Relaxed structures: InGaO3

In InGaO3, one Ga atom in 6 was replaced by Fe or As. All runs used one cell of 30 atoms, in which the atoms and the lattice relaxed.

Fe substituting for Ga in InGaO3 (P63/mmc), 1 in 6, spin-polarized, relaxed in HSE06 (VASP):
{"group": "P-62m", "cell": {"a": 5.757, "c": 12.087}, "sites": [["Fe", "1a", 0, 0, 0], ["Ga", "2c", "1/3", "2/3", 0], ["Ga", "3g", 0, 0.3335, 0.5], ["In", "6i", 0, 0.6664, 0.2508], ["O", "2e", 0, 0, 0.1651], ["O", "3f", 0, 0.6633, 0], ["O", "3g", 0, 0.667, 0.5], ["O", "4h", "1/3", "2/3", 0.1632], ["O", "6i", 0, 0.334, 0.3376]]}

Fe substituting for Ga in InGaO3 (P63/mmc), 1 in 6, spin-polarized, relaxed in PBEsol (VASP):
{"group": "P-62m", "cell": {"a": 5.768, "c": 12.094}, "sites": [["Fe", "1a", 0, 0, 0], ["Ga", "2c", "1/3", "2/3", 0], ["Ga", "3g", 0, 0.3338, 0.5], ["In", "6i", 0, 0.6668, 0.2507], ["O", "2e", 0, 0, 0.1652], ["O", "3f", 0, 0.6647, 0], ["O", "3g", 0, 0.6674, 0.5], ["O", "4h", "1/3", "2/3", 0.1627], ["O", "6i", 0, 0.3348, 0.3377]]}

Fe substituting for Ga in InGaO3 (P63/mmc), 1 in 6, spin-polarized, relaxed in r2SCAN (VASP):
{"group": "P-62m", "cell": {"a": 5.772, "c": 12.094}, "sites": [["Fe", "1b", 0, 0, 0.5], ["Ga", "2d", "1/3", "2/3", 0.5], ["Ga", "3f", 0, 0.6663, 0], ["In", "6i", 0, 0.3334, 0.2493], ["O", "2e", 0, 0, 0.3349], ["O", "3f", 0, 0.3328, 0], ["O", "3g", 0, 0.336, 0.5], ["O", "4h", "1/3", "2/3", 0.3373], ["O", "6i", 0, 0.6656, 0.1622]]}

As substituting for Ga in InGaO3 (P63/mmc), 1 in 6, relaxed in HSE06 (VASP):
{"group": "P-62m", "cell": {"a": 5.796, "c": 12.141}, "sites": [["As", "1b", 0, 0, 0.5], ["Ga", "2d", "1/3", "2/3", 0.5], ["Ga", "3f", 0, 0.6667, 0], ["In", "6i", 0, 0.3357, 0.2465], ["O", "2e", 0, 0, 0.3302], ["O", "3f", 0, 0.3332, 0], ["O", "3g", 0, 0.3527, 0.5], ["O", "4h", "1/3", "2/3", 0.3344], ["O", "6i", 0, 0.6666, 0.1612]]}

As substituting for Ga in InGaO3 (P63/mmc), 1 in 6, relaxed in PBEsol (VASP):
{"group": "P-62m", "cell": {"a": 5.813, "c": 12.134}, "sites": [["As", "1a", 0, 0, 0], ["Ga", "2c", "1/3", "2/3", 0], ["Ga", "3g", 0, 0.3334, 0.5], ["In", "6i", 0, 0.6643, 0.2536], ["O", "2e", 0, 0, 0.17], ["O", "3f", 0, 0.6487, 0], ["O", "3g", 0, 0.6668, 0.5], ["O", "4h", "1/3", "2/3", 0.165], ["O", "6i", 0, 0.3335, 0.3387]]}

As substituting for Ga in InGaO3 (P63/mmc), 1 in 6, relaxed in r2SCAN (VASP):
{"group": "P-62m", "cell": {"a": 5.815, "c": 12.14}, "sites": [["As", "1a", 0, 0, 0], ["Ga", "2c", "1/3", "2/3", 0], ["Ga", "3g", 0, 0.3334, 0.5], ["In", "6i", 0, 0.6642, 0.2535], ["O", "2e", 0, 0, 0.1701], ["O", "3f", 0, 0.6479, 0], ["O", "3g", 0, 0.6668, 0.5], ["O", "4h", "1/3", "2/3", 0.1649], ["O", "6i", 0, 0.3335, 0.3389]]}
